Relaxed structures: Si3C

One point defect at a time was put into Si3C: C vacancy; Si vacancy (next to 4 Si); Si interstitial. The perfect cell has 32 atoms. Its lattice was held, and the atoms relaxed.

Si3C (P-4m2), relaxed in PBE (VASP):
{"group": "P-4m2", "cell": {"a": 3.44, "c": 5.027}, "sites": [["C", "1d", 0, 0, 0.5], ["Si", "1b", 0.5, 0.5, 0], ["Si", "2g", 0, 0.5, 0.7023]]}

A neutral C vacancy in Si3C (P-4m2), 32-atom cell, relaxed in PBE (VASP):
{"group": "I222", "cell": {"a": 9.729, "b": 9.729, "c": 10.054}, "sites": [["C", "2b", 0, 0.5, 0.5], ["C", "2c", 0, 0, 0.5], ["C", "2d", 0, 0.5, 0], ["C", "8k", 0.2451, 0.2367, 0.4974], ["Si", "8k", 0.0028, 0.2585, 0.2492], ["Si", "8k", 0.1135, 0.1451, 0.0775], ["Si", "8k", 0.1196, 0.1228, 0.6043], ["Si", "8k", 0.1292, 0.3762, 0.4014], ["Si", "8k", 0.1327, 0.3846, 0.8917], ["Si", "8k", 0.2297, 0.0038, 0.232]]}

A neutral Si vacancy (next to 4 Si) in Si3C (P-4m2), 32-atom cell, relaxed in PBE (VASP):
{"group": "I-42m", "cell": {"a": 9.729, "c": 10.054}, "sites": [["C", "16j", 0.0027, 0.2487, 0.7567], ["Si", "2a", 0, 0, 0], ["Si", "4c", 0, 0.5, 0], ["Si", "8i", 0.0948, 0.0948, 0.3398], ["Si", "8i", 0.1357, 0.1357, 0.8611], ["Si", "8i", 0.2258, 0.2258, 0.4983], ["Si", "16j", 0.1242, 0.3719, 0.6493]]}

A neutral Si interstitial in Si3C (P-4m2), 32-atom cell, relaxed in PBE (VASP):
33
Lattice="6.8796 0 5.0268 0 6.8796 5.0268 -6.8796 0 5.0268" pbc="T T T"
Si -1.738 0.046 1.546
Si 1.744 0.115 1.47
C 0.028 0.38 2.488
Si 0 1.928 3.582
Si -1.762 1.667 5.02
Si 5.107 1.678 5.033
Si 1.7 1.712 5.109
Si 1.751 5.196 5.091
Si -1.666 5.111 5.181
Si 2.341 3.445 6.418
Si -2.134 3.305 6.538
Si 5.367 3.439 6.471
Si -5.275 3.451 6.457
C -3.422 0.018 7.54
C -0.774 2.666 7.54
C -6.833 3.487 7.54
Si 0.463 3.902 7.54
C -3.46 6.859 7.54
C -3.717 3.427 7.551
C 3.819 3.468 7.565
Si -0.135 1.306 8.543
Si 3.485 1.702 8.507
Si -3.496 5.162 8.529
Si -3.512 1.701 8.577
Si 3.555 5.184 8.584
Si 0.005 5.781 8.663
Si 1.671 1.774 9.899
Si -1.728 5.14 9.971
Si 1.756 5.191 9.99
Si -1.739 6.807 11.53
Si 1.722 6.824 11.578
C -0.013 6.602 12.556
Si 0.011 5.045 13.65
